Relaxed structures: Ni2Si

Films of Ni2Si with (010) faces were cut to different thicknesses. Each has the bulk's composition, and bare surfaces. The in-plane lattice was held at the bulk's, and all atoms relaxed.

The (010) surface of Ni2Si (Pnma), 3.7 Å film, relaxed in PBEsol (VASP):
12
Lattice="7.0053 0 0 0 4.9049 0 0 0 14.8539" pbc="T T F"
Ni 2.755 1.226 6.273
Ni 0.748 3.679 6.273
Si 0.364 1.226 6.582
Si 3.139 3.678 6.582
Ni 5.254 0 6.695
Ni 5.254 2.452 6.695
Ni 1.751 0 8.159
Ni 1.751 2.453 8.159
Si 3.867 1.226 8.272
Si 6.641 3.679 8.272
Ni 6.258 1.226 8.581
Ni 4.25 3.679 8.581

The (010) surface of Ni2Si (Pnma), 5.6 Å film, relaxed in PBEsol (VASP):
18
Lattice="7.0053 0 0 0 4.9049 0 0 0 16.7077" pbc="T T F"
Si 0.572 0.949 6.428
Si 2.931 3.401 6.428
Ni 2.922 0.888 6.543
Ni 0.581 3.341 6.543
Ni 5.426 0.161 6.606
Ni 5.082 2.614 6.606
Si 4.247 1.442 8.354
Ni 6.618 1.641 8.354
Ni 2.009 2.349 8.354
Si 6.261 3.894 8.354
Ni 3.89 4.094 8.354
Ni 1.494 4.802 8.354
Ni 5.426 0.161 10.101
Ni 5.082 2.614 10.101
Ni 2.922 0.888 10.165
Ni 0.581 3.341 10.165
Si 0.572 0.949 10.279
Si 2.931 3.401 10.279

The (010) surface of Ni2Si (Pnma), 7.4 Å film, relaxed in PBEsol (VASP):
24
Lattice="7.0053 0 0 0 4.9049 0 0 0 18.5616" pbc="T T F"
Si 0.487 0.904 6.442
Si 3.015 3.357 6.442
Ni 2.811 0.832 6.541
Ni 0.692 3.285 6.541
Ni 5.341 0.131 6.575
Ni 5.167 2.584 6.575
Si 4.246 1.422 8.269
Si 6.262 3.875 8.269
Ni 6.593 1.586 8.408
Ni 2.016 2.305 8.411
Ni 3.915 4.039 8.408
Ni 1.487 4.758 8.411
Ni 5.519 0.147 10.15
Ni 3.09 0.866 10.154
Ni 4.989 2.599 10.15
Ni 0.412 3.319 10.154
Si 0.743 1.03 10.293
Si 2.76 3.483 10.293
Ni 6.313 1.62 12.021
Ni 1.838 2.321 11.987
Ni 4.195 4.073 12.021
Ni 1.665 4.774 11.987
Si 3.99 1.548 12.12
Si 6.518 4.001 12.12
